Crystal record: HfZrN2 (P3m1)

HfZrN2 was derived from HfZrN2 (P-3m1; itself made from HfN by substitution) by rearranging the Zr and Hf atoms into a pattern of space group P3m1.

Method
The geometry is from PBEsol (Quantum ESPRESSO, 45 Ry cutoff) under symmetry constraints. Values from the machine-learned potential PET-OMat-S follow a separate relaxation.

Computing times, on virtual CPUs of a shared server
Method | k-points | One run
PBEsol (Quantum ESPRESSO) | 11×11×2 | 3.2 min on 8 CPUs
r2SCAN (VASP) | 11×11×2 | not given
PET-OMat-S | n/a | under 1 s on 1 CPU
One run is the wall time to compute the 12-atom cell from scratch, at fixed geometry with those k-points, plus any analysis of its bands, orbitals and charges, which differs between methods.

The density of states is a broadened average over interpolated bands, and can be 20% or more from the value at the Fermi level itself. The k-mesh alone can make changes of about 3% in the density of states, so its trend here is hardly resolved.

Structure
The crystal is trigonal (P3m1). Its primitive cell in fractional coordinates:
a, b, c = 3.199, 3.199, 15.688 Å; α, β, γ = 90°, 90°, 120°
N 0 0 0.2445
N 0.6667 0.3333 0.0739
N 0.3333 0.6667 0.9113
N 0 0 0.7486
N 0.6667 0.3333 0.5754
N 0.3333 0.6667 0.4148
Zr 0.6667 0.3333 0.3274
Zr 0.3333 0.6667 0.6623
Zr 0.3333 0.6667 0.161
Hf 0 0 0.4955
Hf 0 0 0.9945
Hf 0.6667 0.3333 0.8276

Properties
Formation energy (eV/atom): PBEsol gives −1.968, PET-OMat-S gives −1.819
Volume per atom (Å³): PBEsol gives 11.59, PET-OMat-S gives 11.90
Bulk modulus (GPa): PET-OMat-S gives 243
Density of states within 0.4 eV of E_F (states/eV per atom): PBEsol gives 0.32

It has no band gap in PBEsol, and the states at the Fermi level are mainly Zr d and Hf d.

Stability
At 0 K, PET-OMat-S finds no imaginary vibration in a supercell of 48 atoms. In PBEsol another ordering, of space group R-3m, lies 2 meV/atom lower.